Relaxed structures: NiSb

In NiSb, every Sb atom was replaced by S or As. Each began in the structure of NiSb, and the atoms and the lattice relaxed within its symmetry.

NiAs (P63/mmc), held on the lattice of NiSb, spin-polarized, relaxed in PBEsol (our DFT code):
{"group": "P6_3/mmc", "cell": {"a": 3.915, "c": 5.075}, "sites": [["As", "2c", "1/3", "2/3", 0.25], ["Ni", "2a", 0, 0, 0]]}

NiAs (P63/mmc), held on the lattice of NiSb, spin-polarized, relaxed in PBE (GPAW):
{"group": "P6_3/mmc", "cell": {"a": 3.965, "c": 5.16}, "sites": [["As", "2c", "1/3", "2/3", 0.25], ["Ni", "2a", 0, 0, 0]]}

NiAs (P63/mmc), held on the lattice of NiSb, spin-polarized, relaxed in r2SCAN (our DFT code):
{"group": "P6_3/mmc", "cell": {"a": 3.928, "c": 5.129}, "sites": [["As", "2c", "1/3", "2/3", 0.25], ["Ni", "2a", 0, 0, 0]]}
